Hexagonal Sc2TiB6 from first principles

Sc2TiB6 was built from Sc2NbB6 (P6/mmm) by replacing Nb by Ti.

How was it computed?
r2SCAN: meta-GGA DFT (our DFT code), gave the structure
PBEsol: plane-wave DFT (our DFT code), relaxed for itself
PET-OMAD-S: machine-learned potential, relaxed for itself

Computing times, on virtual CPUs of a shared AMD EPYC server
Method | k-points | One run
r2SCAN (our DFT code) | 7×7×9 | 21 s on 1 CPU
PBEsol (our DFT code) | 7×7×9 | 12 s on 1 CPU
OFR2 (VASP) | 7×7×9 | not given
r2SCAN+rVV10 (VASP) | 7×7×9 | not given
HSE06 (our DFT code) | 7×7×9 | 27 s on 4 CPUs
PET-OMAD-S | n/a | under 1 s on 1 CPU
PBEsol+DMFT (w2dynamics) | 16×12×12 | not given
One run is the wall time to compute the 9-atom cell from scratch, at fixed geometry with those k-points, plus any analysis of its bands, orbitals and charges, which differs between methods. DMFT's k-points and times are for primitive cells, which can have fewer atoms, and one run covers its bands and all the iterations of its loop.

The resistivity is only the part that phonons cause in a perfect, ordered crystal, by the Boltzmann equation with harmonic phonons and no thermal expansion. In tests, half of 74 compounds measured 1.1 to 2 times r2SCAN's value, or 1.2 to 2.1 times PBEsol's, in part from their defects. A quarter measured more, carbides often several times as much, and a few about a third less than was computed. The mean over directions is the inverse of the mean conductivity, and is near a polycrystal's value. The density of states is a broadened average over interpolated bands, and can be 20% or more from the value at the Fermi level itself.

Where are the atoms?
The crystal is hexagonal, P6/mmm (No. 191), with a = 5.375 Å, c = 3.419 Å. Its sites are B 6k (0, 0.3283, 1/2); Sc 2c (1/3, 2/3, 0); Ti 1a (0, 0, 0).

What does the calculation predict?
Property | r2SCAN | PBEsol | PET-OMAD-S
Formation energy (eV/atom) | −0.967 | −0.960 | −0.973
Volume per atom (Å³) | 9.50 | 9.30 | 9.30
Resistivity from phonons at 300 K (mean over directions), in μΩ cm | 11.1 | 9.5 | n/a
Bulk modulus (GPa) | n/a | 219 | 201
Density of states at E_F (states/eV per atom) | 0.26 | 0.27 | n/a
Shear modulus (GPa) | n/a | 227 | 202

It has no band gap in r2SCAN, and the states at the Fermi level are mainly Sc d, Ti d and B p. It has none in HSE06 either. Dynamical mean-field theory (PBEsol+DMFT in w2dynamics; U = 3.7 eV and J = 0.57 eV on Ti d) describes the paramagnet at 600 K. Such results depend on U and J. The paramagnet is a Fermi liquid. It has a mass enhancement of 1.0 and no large unscreened d moment.

What is known of its stability?
At 0 K, r2SCAN finds no imaginary vibration in a supercell of 144 atoms.